Tetragonal CdZn4SSe4 from first principles

The starting structure is that of CdZn4Se5 (I-4m2), with 1/5 of the Se replaced by S in one ordered arrangement.

The geometry is from PBEsol (VASP, 450 eV cutoff) under symmetry constraints. Single-point runs followed with G0W0@HSE06 (VASP). Values from the machine-learned potential PET-OMat-S and r2SCAN (VASP) follow a separate relaxation.

Computing times, on virtual CPUs of a shared Intel Xeon server
Method | k-points | One run
PBEsol (VASP) | 6×6×6 | 3.5 min on 1 CPU
r2SCAN (VASP) | 6×6×6 | 2.6 min on 8 CPUs
HSE06 (VASP) | 3×3×3 | 3.7 min on 12 CPUs
RS-DDH (VASP) | 3×3×3 | 4.2 min on 12 CPUs
G0W0@HSE06 (VASP) | 2×2×2 | 23 min on 16 CPUs
evGW0@r2SCAN (VASP) | 2×2×2 | 12 min on 16 CPUs
PET-OMat-S | n/a | under 1 s on 1 CPU
One run is the wall time to compute the 10-atom cell from scratch, at fixed geometry with those k-points, plus any analysis of its bands, orbitals and charges, which differs between methods. One run of RS-DDH (VASP) leaves out the run for its permittivity.

The G0W0@HSE06 gap is rough, as its basis and k-mesh aren't fully converged. The formation energy's elemental references include the S8 molecule.

Tetragonal, I-4m2 (No. 119), with a = 3.999 Å, c = 28.514 Å
S 2c (0, 1/2, 1/4)
Zn 4e (0, 0, 0.1078), 4e (0, 0, 0.2939)
Se 4f (1/2, 0, 0.1569), 4f (0, 1/2, 0.0589)
Cd 2b (0, 0, 1/2)

Cd has 4 Se at 2.61 Å.

At 0 K, PBEsol finds no imaginary vibration at the zone centre.

Band gap (eV): PBEsol gives 1.07, G0W0@HSE06 gives 2.62, r2SCAN gives 1.67
Formation energy (eV/atom): PBEsol gives −0.657, PET-OMat-S gives −0.699, r2SCAN gives −0.837
Volume per atom (Å³): PBEsol gives 22.80, PET-OMat-S gives 24.05, r2SCAN gives 23.18
Bulk modulus (GPa): PBEsol gives 65, PET-OMat-S gives 55
Harmonic-mean electron mass (m_e): PBEsol gives 0.095, r2SCAN gives 0.131
Harmonic-mean hole mass (m_e): PBEsol gives 0.23, r2SCAN gives 0.31

In PBEsol the gap is direct; the valence edge is mainly Se p; the conduction edge is mainly Zn s and Se s. The self-consistent evGW0@r2SCAN in the program VASP gives a band gap of 2.44 eV.